Crystal record: SnAg2InBi (P3m1)

This crystal was built from PdAu2InBi (P3m1; itself made from Au3In2 by substitution) by replacing Pd by Sn, then replacing Au by Ag.

Method
We optimised the atoms and lattice with plane-wave r2SCAN in our DFT code, keeping the symmetry. For comparison we relaxed it with PBEsol (our DFT code) and the machine-learned potential PET-MAD-S 1.6.

Computing times, on virtual CPUs of a shared AMD EPYC server
Method | k-points | One run
r2SCAN (our DFT code) | 7×7×2 | 76 s on 1 CPU
r2SCAN (VASP) | 7×7×2 | not given
PBEsol (our DFT code) | 7×7×2 | 46 s on 1 CPU
r2SCAN+D3(BJ)-ATM (our DFT code) | 7×7×2 | 54 s on 1 CPU
HSE06 (our DFT code) | 7×7×2 | 2.3 min on 6 CPUs
PET-MAD-S 1.6 | n/a | under 1 s on 1 CPU
One run is the wall time to compute the 10-atom cell from scratch, at fixed geometry with those k-points, plus any analysis of its bands, orbitals and charges, which differs between methods.

An atom moved by 1.3 Å as the cell relaxed, so its bonds may not be those that it was built with. The density of states is a broadened average over interpolated bands, and can be 20% or more from the value at the Fermi level itself.

Structure
The crystal is trigonal, P3m1 (No. 156), with a = 4.652 Å, c = 13.610 Å. Its sites are Sn 1b (1/3, 2/3, 0.2071), 1a (0, 0, 0.3533); In 1b (1/3, 2/3, 0.6388), 1a (0, 0, 0.7697); Ag 1b (1/3, 2/3, 0.4266), 1a (0, 0, 0.1381), 1a (0, 0, 0.5619), 1c (2/3, 1/3, 0.4849); Bi 1c (2/3, 1/3, 0.0449), 1b (1/3, 2/3, 0.8747).

Stability
At 0 K, PET-MAD-S 1.6 finds a vibration that is very soft or unstable. In r2SCAN it is unstable against its elements.

Properties
Formation energy (eV/atom): r2SCAN gives 0.068, PBEsol gives 0.029, PET-MAD-S 1.6 gives 0.062
Volume per atom (Å³): r2SCAN gives 25.50, PBEsol gives 24.64, PET-MAD-S 1.6 gives 25.36
Bulk modulus (GPa): PET-MAD-S 1.6 gives 53
Density of states within 0.4 eV of E_F (states/eV per atom): r2SCAN gives 0.36, PBEsol gives 0.38

It has no band gap in r2SCAN. It has none in HSE06 either.